Crystal record: LiDyCo (Pnma)

The starting structure is that of TmNiGa (Pnma), with Tm replaced by Dy, Ni replaced by Co, and Ga replaced by Li.

Method
VASP relaxed the atoms and the lattice in PBE, with PBE PAW potentials (Li_sv, Co, Dy_3), a 520 eV cutoff, Gaussian smearing of 0.1 eV and 4×7×3 k-points along the computed cell's own vectors. The spins are collinear and spin–orbit coupling is left out, so no moment has an orbital part. An atom's moment is the part within a sphere round it, so the atoms' moments needn't add up to the cell's.

Computing times, on virtual CPUs of a shared server
Method | k-points | Work | Runs | Total CPU time
PBE (VASP) | 4×7×3 | 1 cell of 12 atoms, relaxed | 8 | 11 h
A total includes any relaxation, mostly from another method's geometry, and further runs for band edges, spin states, other properties or references, whose cells and meshes can differ.

The atoms moved far, or the cell changed much in shape, as it relaxed. So its bonds may not be those of the starting structure. The 4f electrons of Dy are frozen in the core, as in Dy³⁺, so no computed moment includes theirs. By Hund's rules the free ion has 10 μB, from spin and orbit together, and a crystal's field can lower that. The PBE formation energy is against the pure elements, each relaxed by the same method, and has no fitted corrections. In a test on known compounds, such values lay typically 0.05 eV per atom from measured enthalpies, and over 0.18 in one case of ten. It doesn't show whether the crystal is stable against other compounds.

Structure
The crystal is orthorhombic (Pnma). Its 12-atom cell in POSCAR format:
LiDyCo
1.0
6.7252 0 0
0 3.8034 0
0 0 8.3531
Li Co Dy
4 4 4
Direct
0.1231 0.25 0.4518
0.6231 0.25 0.0482
0.8769 0.75 0.5482
0.3769 0.75 0.9518
0.7399 0.25 0.358
0.2399 0.25 0.142
0.2601 0.75 0.642
0.7601 0.75 0.858
0.0504 0.25 0.8273
0.5504 0.25 0.6727
0.9496 0.75 0.1727
0.4496 0.75 0.3273

Spin moments in μB, without the 4f electrons of Dy, in the same order of atoms:
PBE: 0.00 0.00 0.00 0.00 0.00 0.00 0.00 0.00 0.00 0.00 0.00 0.00

Results
Property | Method and value
Net spin moment of the 12-atom cell, without the 4f electrons of Dy | PBE gives 0.00 μB
Formation energy | PBE gives 0.015 eV/atom
Volume | PBE gives 17.81 Å³ per atom

In PBE the state given has no atom with a moment of 0.1 μB or more, and no gap or one of under 0.1 eV. Its spins started with sizes of 2.5 μB on Co. The crystal was first relaxed from a start with parallel spins, and two other patterns of signs were then tried at that geometry. Both ended with much the same moments as the first. An order that wasn't tried may lie lower. The relaxation kept the symmetry of the atoms and their starting spins. Any distortions of under 0.02 Å were then averaged out.